Relaxed structures: Sn2GeTe3

In Sn2GeTe3, every Ge atom was replaced by Zn, Cd or Pb. Each began in the structure of Sn2GeTe3, and the atoms and the lattice relaxed within its symmetry.

Sn2CdTe3 (P-3m1), relaxed in PBE (GPAW):
{"group": "P-3m1", "cell": {"a": 4.477, "c": 10.799}, "sites": [["Cd", "1b", 0, 0, 0.5], ["Sn", "2d", "1/3", "2/3", 0.8287], ["Te", "1a", 0, 0, 0], ["Te", "2d", "1/3", "2/3", 0.3446]]}

Sn2PbTe3 (P-3m1), relaxed in PBE (GPAW):
{"group": "P-3m1", "cell": {"a": 4.558, "c": 11.18}, "sites": [["Pb", "1b", 0, 0, 0.5], ["Sn", "2d", "1/3", "2/3", 0.8364], ["Te", "1a", 0, 0, 0], ["Te", "2d", "1/3", "2/3", 0.3264]]}

Sn2CdTe3 (P-3m1), held on the lattice of Sn2GeTe3, relaxed in PBE (GPAW):
{"group": "P-3m1", "cell": {"a": 4.423, "c": 10.865}, "sites": [["Cd", "1b", 0, 0, 0.5], ["Sn", "2d", "1/3", "2/3", 0.8285], ["Te", "1a", 0, 0, 0], ["Te", "2d", "1/3", "2/3", 0.3446]]}
